Crystal record: TaCuNiPd (Pmm2)

TaCuNiPd was modelled from TaPt2Pd (Pmmn) by replacing Pt by Ni, then making a 2 + 2 superlattice of Ni and Cu (010) planes (on the ordered crystal's own axes).

The geometry is from r2SCAN (VASP, 500 eV cutoff) under symmetry constraints. Values from the machine-learned potential PET-OMat-S follow a separate relaxation.

Computing times, on virtual CPUs of a shared Intel Xeon server
Method | k-points | One run
r2SCAN (VASP) | 7×7×3 | not given
r2SCAN (GPAW) | 7×7×3 | 17 min on 8 CPUs
MS-PBEl (VASP) | 7×7×3 | not given
PET-OMat-S | n/a | under 1 s on 1 CPU
One run is the wall time to compute the 16-atom cell from scratch, at fixed geometry with those k-points, plus any analysis of its bands, orbitals and charges, which differs between methods.

The properties listed below are for a state with no moment on Ni. The density of states is a broadened average over interpolated bands, and can be 20% or more from the value at the Fermi level itself.

The crystal is orthorhombic, Pmm2 (No. 25), with a = 4.427 Å, b = 10.691 Å, c = 4.580 Å. Its sites are Pd 2h (1/2, 0.2513, 0.168), 1b (0, 1/2, 0.834), 1a (0, 0, 0.827); Ta 1d (1/2, 1/2, 0.158), 1c (1/2, 0, 0.168), 2g (0, 0.2400, 0.838); Cu 2h (1/2, 0.3712, 0.658), 2g (0, 0.3731, 0.343); Ni 2h (1/2, 0.1231, 0.659), 2g (0, 0.1234, 0.340).

Formation energy (eV/atom): r2SCAN gives −0.199, PET-OMat-S gives −0.225
Volume per atom (Å³): r2SCAN gives 13.55, PET-OMat-S gives 13.79
Bulk modulus (GPa): PET-OMat-S gives 195
Density of states within 0.4 eV of E_F (states/eV per atom): r2SCAN gives 0.55

It has no band gap in r2SCAN.

At 0 K, PET-OMat-S finds no imaginary vibration in a supercell of 64 atoms.